Relaxed structures: Y5Sc4In4

In Y5Sc4In4, one Sc atom in 8 was replaced by Ti, Zr or Hf. All runs used one cell of 26 atoms, in which the atoms and the lattice relaxed.

Y5Sc4In4 (P-1), relaxed in r2SCAN:
{"group": "P-1", "cell": {"a": 4.75, "b": 8.987, "c": 8.987, "alpha": 86.01, "beta": 74.68, "gamma": 74.68}, "sites": [["In", "2i", 0.0755, 0.1726, 0.6763], ["In", "2i", 0.2482, 0.6762, 0.8274], ["Sc", "2i", 0.1, 0.4792, 0.3209], ["Sc", "2i", 0.4209, 0.679, 0.4791], ["Y", "1a", 0, 0, 0], ["Y", "2i", 0.3062, 0.0781, 0.3094], ["Y", "2i", 0.3844, 0.3093, 0.9219]]}

Y5Sc4In4 (P-1), relaxed in PBEsol:
{"group": "P-1", "cell": {"a": 4.746, "b": 8.796, "c": 8.796, "alpha": 85.83, "beta": 74.36, "gamma": 74.35}, "sites": [["In", "2i", 0.0841, 0.6701, 0.1616], ["In", "2i", 0.2457, 0.8384, 0.6702], ["Sc", "2i", 0.0976, 0.3156, 0.4892], ["Sc", "2i", 0.4132, 0.4892, 0.6844], ["Y", "1a", 0, 0, 0], ["Y", "2i", 0.3064, 0.3028, 0.0844], ["Y", "2i", 0.3907, 0.9156, 0.3028]]}

Ti substituting for Sc in Y5Sc4In4 (P-1), 1 in 8, relaxed in r2SCAN:
26
Lattice="-6.5053 -5.8977 -2.3794 6.2609 -5.6545 2.3794 -0.0005 0 9.5189" pbc="T T T"
In -1.176 -8.561 -0.001
Y -4.108 -7.234 -0.003
Sc -1.463 -4.858 -0.038
Y -0.022 -0.02 0.007
Y 1.214 -9.219 2.37
Sc -1.223 -6.845 2.37
In 3.223 -6.652 2.374
Y -6.485 -5.902 2.373
In -3.464 -4.914 2.384
Sc 1.003 -4.683 2.376
Y -1.467 -2.331 2.403
In -1.14 -8.538 4.76
Y -4.084 -7.229 4.76
Sc 1.227 -6.624 4.804
Sc -1.447 -4.902 4.798
Y 3.849 -4.321 4.796
In 0.93 -3.046 4.822
Y 1.214 -9.221 7.147
Sc -1.177 -6.828 7.148
In 3.198 -6.541 7.144
In -3.502 -4.959 7.135
Ti 0.898 -4.735 7.146
Y -1.446 -2.366 7.116
Sc 1.205 -6.616 9.475
Y 3.854 -4.339 9.485
In 0.942 -3.04 9.456

Ti substituting for Sc in Y5Sc4In4 (P-1), 1 in 8, relaxed in PBEsol:
26
Lattice="-6.3719 -5.8116 -2.3617 6.1482 -5.5891 2.3611 -0.0001 0.0004 9.4459" pbc="T T T"
In -1.17 -8.475 -0.002
Y -4.025 -7.117 -0.004
Sc -1.426 -4.753 -0.035
Y 1.167 -9.121 2.35
Sc -1.208 -6.759 2.349
In 3.162 -6.626 2.355
Y -6.341 -5.817 2.365
Y 6.119 -5.609 2.358
In -3.379 -4.79 2.366
Sc 1.018 -4.618 2.357
Y -1.396 -2.276 2.391
In -1.116 -8.444 4.724
Y -3.988 -7.117 4.724
Sc 1.213 -6.573 4.77
Sc -1.402 -4.804 4.758
Y 3.785 -4.293 4.77
In 0.941 -2.986 4.784
Y 1.18 -9.108 7.094
Sc -1.171 -6.743 7.094
In 3.145 -6.498 7.09
In -3.425 -4.841 7.079
Ti 0.898 -4.667 7.091
Y -1.392 -2.322 7.055
Sc 1.179 -6.567 9.4
Y 3.78 -4.306 9.401
In 0.944 -2.976 9.384

Zr substituting for Sc in Y5Sc4In4 (P-1), 1 in 8, relaxed in r2SCAN:
26
Lattice="-6.4186 -5.9707 -2.3806 6.2447 -5.7972 2.3807 -0.0005 -0.0002 9.5238" pbc="T T T"
In -1.137 -8.745 0
Y -4.036 -7.307 -0.001
Sc -1.381 -4.978 -0.018
Y 1.268 -9.43 2.378
Sc -1.162 -6.997 2.374
In 3.21 -6.777 2.377
Y 6.21 -5.767 2.371
In -3.377 -5.004 2.384
Sc 1.005 -4.766 2.376
Y -1.433 -2.348 2.382
Y -0.176 -11.743 4.772
In -1.11 -8.733 4.762
Y -4.015 -7.317 4.764
Sc 1.242 -6.802 4.768
Sc -1.38 -4.988 4.78
Y 3.82 -4.445 4.792
In 0.927 -3.009 4.761
Y 1.276 -9.412 7.145
Sc -1.136 -6.988 7.148
In 3.228 -6.772 7.147
In -3.403 -5.032 7.14
Zr 1.003 -4.779 7.149
Y -1.432 -2.386 7.142
Sc 1.232 -6.812 9.52
Y 3.812 -4.451 9.493
In 0.923 -2.996 9.526

Zr substituting for Sc in Y5Sc4In4 (P-1), 1 in 8, relaxed in PBEsol:
26
Lattice="-6.0837 -5.9673 -2.3598 6.0336 -5.9174 2.3602 -0.0002 -0.0003 9.4405" pbc="T T T"
Y -0.082 -11.851 -0.012
In -1.056 -8.93 0
Y -3.768 -7.276 0.002
Sc -1.211 -4.946 -0.018
Y 1.283 -9.571 2.359
Sc -1.069 -7.097 2.356
In 3.078 -6.929 2.354
In -3.107 -4.955 2.363
Sc 1.025 -4.798 2.355
Y -1.314 -2.309 2.36
Y -0.035 -11.86 4.734
In -1.016 -8.92 4.721
Y -3.74 -7.286 4.719
Sc 1.195 -6.952 4.735
Sc -1.21 -4.951 4.738
In 0.968 -2.942 4.725
Y 3.669 -4.605 4.76
Y 1.294 -9.547 7.081
Sc -1.075 -7.088 7.085
In 3.113 -6.918 7.086
In -3.143 -4.976 7.078
Zr 1.002 -4.827 7.086
Y -1.308 -2.359 7.08
Sc 1.183 -6.965 9.427
Y 3.656 -4.605 9.401
In 0.964 -2.927 9.436

Hf substituting for Sc in Y5Sc4In4 (P-1), 1 in 8, relaxed in r2SCAN:
26
Lattice="-6.4156 -5.9766 -2.376 6.2418 -5.803 2.3761 -0.0007 -0.0001 9.5061" pbc="T T T"
In -1.137 -8.758 0.002
Y -4.031 -7.318 -0.004
Sc -1.374 -4.982 -0.034
Y 1.273 -9.438 2.372
Sc -1.154 -7.002 2.368
In 3.2 -6.783 2.374
Y 6.199 -5.78 2.364
In -3.363 -5.011 2.381
Sc 1.008 -4.765 2.371
Y -1.441 -2.352 2.386
Y -0.16 -11.759 4.765
In -1.095 -8.743 4.751
Y -4.007 -7.33 4.758
Sc 1.24 -6.798 4.768
Sc -1.37 -5.004 4.788
Y 3.816 -4.445 4.796
In 0.926 -3.019 4.763
Y 1.282 -9.424 7.133
Sc -1.129 -6.999 7.137
In 3.214 -6.745 7.132
In -3.406 -5.05 7.126
Hf 0.971 -4.783 7.136
Y -1.444 -2.39 7.119
Sc 1.227 -6.805 9.492
Y 3.807 -4.451 9.463
In 0.923 -3.004 9.496

Hf substituting for Sc in Y5Sc4In4 (P-1), 1 in 8, relaxed in PBEsol:
26
Lattice="-6.0764 -5.973 -2.3554 6.0345 -5.9313 2.3559 0.0002 -0.0004 9.4222" pbc="T T T"
In -1.043 -8.945 0
Y -3.757 -7.292 -0.002
Sc -1.202 -4.957 -0.031
In 3.066 -6.939 2.35
Y 5.991 -5.906 2.341
Y 1.293 -9.591 2.353
Sc -1.052 -7.107 2.351
Y -6.052 -5.955 2.371
In -3.092 -4.971 2.358
Sc 1.024 -4.798 2.35
Y -1.322 -2.314 2.361
In -1 -8.938 4.712
Y -3.728 -7.298 4.712
Sc 1.195 -6.949 4.735
Sc -1.199 -4.965 4.743
In 0.968 -2.951 4.722
Y 3.671 -4.61 4.754
Y 1.307 -9.569 7.069
Sc -1.05 -7.093 7.071
In 3.105 -6.91 7.073
In -3.145 -5.001 7.064
Hf 0.997 -4.83 7.073
Y -1.317 -2.369 7.06
Sc 1.185 -6.96 9.4
Y 3.655 -4.608 9.381
In 0.959 -2.934 9.412
